Relaxed structures: ZnS

Biaxial strain was applied to ZnS in the (10-10) plane. Positive strain is tensile. The atoms and the rest of the lattice relaxed, so that the only stress is the imposed one.

ZnS (P63mc), -1% biaxial strain in the (10-10) plane, relaxed in PBEsol (VASP):
{"group": "Cmc2_1", "cell": {"a": 3.75, "b": 6.618, "c": 24.526}, "sites": [["S", "4a", 0, 0.0007, 0.9061], ["S", "4a", 0, 0.3291, 0.531], ["S", "4a", 0, 0.33, 0.7812], ["S", "4a", 0, 0.342, 0.1559], ["Zn", "4a", 0, 0.0016, 0.0002], ["Zn", "4a", 0, 0.3272, 0.625], ["Zn", "4a", 0, 0.3315, 0.8753], ["Zn", "4a", 0, 0.3392, 0.2502]]}

ZnS (P63mc), -0.5% biaxial strain in the (10-10) plane, relaxed in PBEsol (VASP):
{"group": "Cmc2_1", "cell": {"a": 3.769, "b": 6.588, "c": 24.65}, "sites": [["S", "4a", 0, 0.0005, 0.9062], ["S", "4a", 0, 0.3316, 0.5311], ["S", "4a", 0, 0.3323, 0.7813], ["S", "4a", 0, 0.3366, 0.156], ["Zn", "4a", 0, 0.0005, 0.0001], ["Zn", "4a", 0, 0.3314, 0.6249], ["Zn", "4a", 0, 0.3326, 0.8752], ["Zn", "4a", 0, 0.3356, 0.2501]]}

ZnS (P63mc), +0.5% biaxial strain in the (10-10) plane, relaxed in PBEsol (VASP):
{"group": "Cmc2_1", "cell": {"a": 3.806, "b": 6.533, "c": 24.898}, "sites": [["S", "4a", 0, 0.0006, 0.4064], ["S", "4a", 0, 0.3304, 0.1562], ["S", "4a", 0, 0.334, 0.7815], ["S", "4a", 0, 0.3349, 0.5313], ["Zn", "4a", 0, 0.0004, 0.4998], ["Zn", "4a", 0, 0.3315, 0.2499], ["Zn", "4a", 0, 0.3339, 0.8749], ["Zn", "4a", 0, 0.335, 0.6247]]}

ZnS (P63mc), +1% biaxial strain in the (10-10) plane, relaxed in PBEsol (VASP):
{"group": "Cmc2_1", "cell": {"a": 3.825, "b": 6.507, "c": 25.021}, "sites": [["S", "4a", 0, 0.0011, 0.4065], ["S", "4a", 0, 0.3274, 0.1563], ["S", "4a", 0, 0.3346, 0.7816], ["S", "4a", 0, 0.3364, 0.5314], ["Zn", "4a", 0, 0.0007, 0.4997], ["Zn", "4a", 0, 0.3297, 0.2498], ["Zn", "4a", 0, 0.3345, 0.8748], ["Zn", "4a", 0, 0.3368, 0.6246]]}

ZnS (P63mc), +1% biaxial strain in the (10-10) plane, other dimensions held, relaxed in PBEsol (VASP):
{"group": "Cmc2_1", "cell": {"a": 3.825, "b": 6.56, "c": 25.021}, "sites": [["S", "4a", 0, 0.0006, 0.4064], ["S", "4a", 0, 0.3301, 0.1562], ["S", "4a", 0, 0.3342, 0.7815], ["S", "4a", 0, 0.335, 0.5313], ["Zn", "4a", 0, 0.0004, 0.4998], ["Zn", "4a", 0, 0.3311, 0.2499], ["Zn", "4a", 0, 0.334, 0.8749], ["Zn", "4a", 0, 0.3352, 0.6247]]}
